Hexagonal NbZnGa from first principles

This crystal was built from TiZnGa (P63/mmc) by replacing Ti by Nb.

We optimised the atoms and lattice with plane-wave r2SCAN in our DFT code, keeping the symmetry. We then ran the hybrid HSE06 (our DFT code) and RPA@r2SCAN (VASP) on the result. For comparison we relaxed it with PBEsol (our DFT code).

Computing times, on virtual CPUs of a shared AMD EPYC server
Method | k-points | One run
r2SCAN (our DFT code) | 11×11×7 | 38 s on 1 CPU
r2SCAN (VASP) | 11×11×7 | not given
PBEsol (our DFT code) | 11×11×7 | 29 s on 1 CPU
r2SCAN+D3(BJ) (our DFT code) | 11×11×7 | 27 s on 1 CPU
HSE06 (our DFT code) | 9×9×6 | 42 s on 6 CPUs
RPA@r2SCAN (VASP) | n/a | not given
PBEsol+DMFT (w2dynamics) | 14×14×8 | not given
One run is the wall time to compute the 6-atom cell from scratch, at fixed geometry with those k-points, plus any analysis of its bands, orbitals and charges, which differs between methods. The RPA's time for a cell covers about twenty starts of its program, on the primitive cell and several k-meshes, which count as one run. DMFT's k-points and times are for primitive cells, which can have fewer atoms, and one run covers its bands and all the iterations of its loop.

A machine-learned potential finds that this structure, once disturbed, distorts and gains at least 79 meV per atom. The RPA's numerical error is about 5 meV per atom in a crystal with a clear gap and 15 in one without, or at times three times that, so it doesn't resolve smaller differences. HSE06 tends to make a metal's bands too wide and its moments too large, so a GGA is often nearer to measurement. The density of states is a broadened average over interpolated bands, and can be 20% or more from the value at the Fermi level itself.

Property | Method and value
Formation energy (eV/atom) | r2SCAN gives −0.168, PBEsol gives −0.158, RPA@r2SCAN gives −0.167
Volume per atom (Å³) | r2SCAN gives 15.50, PBEsol gives 15.23
Bulk modulus (GPa) | PBEsol gives 152
Density of states at E_F (states/eV per atom) | r2SCAN gives 0.73, HSE06 gives 0.59, PBEsol gives 0.82
Highest phonon at Γ (cm⁻¹) | PBEsol gives 260

It has no band gap in r2SCAN, and the states at the Fermi level are mainly Nb d. It has none in HSE06 either. Dynamical mean-field theory (PBEsol+DMFT in w2dynamics; U = 3 eV and J = 0.48 eV on Nb d) describes the paramagnet at 600 K. Such results depend on U and J. The paramagnet is a Fermi liquid. It has a mass enhancement of 1.2 and no large unscreened d moment.

At 0 K, PBEsol finds no imaginary vibration at the zone centre, though the machine-learned potential PET-OMat-S finds it unstable, with imaginary vibration in a supercell of 48 atoms (down to 45i cm⁻¹).

The crystal is hexagonal (P63/mmc). Its primitive cell in fractional coordinates:
a, b, c = 4.208, 4.208, 6.063 Å; α, β, γ = 90°, 90°, 120°
Nb 0 0 0
Nb 0 0 0.5
Zn 0.3333 0.6667 0.25
Zn 0.6667 0.3333 0.75
Ga 0.3333 0.6667 0.75
Ga 0.6667 0.3333 0.25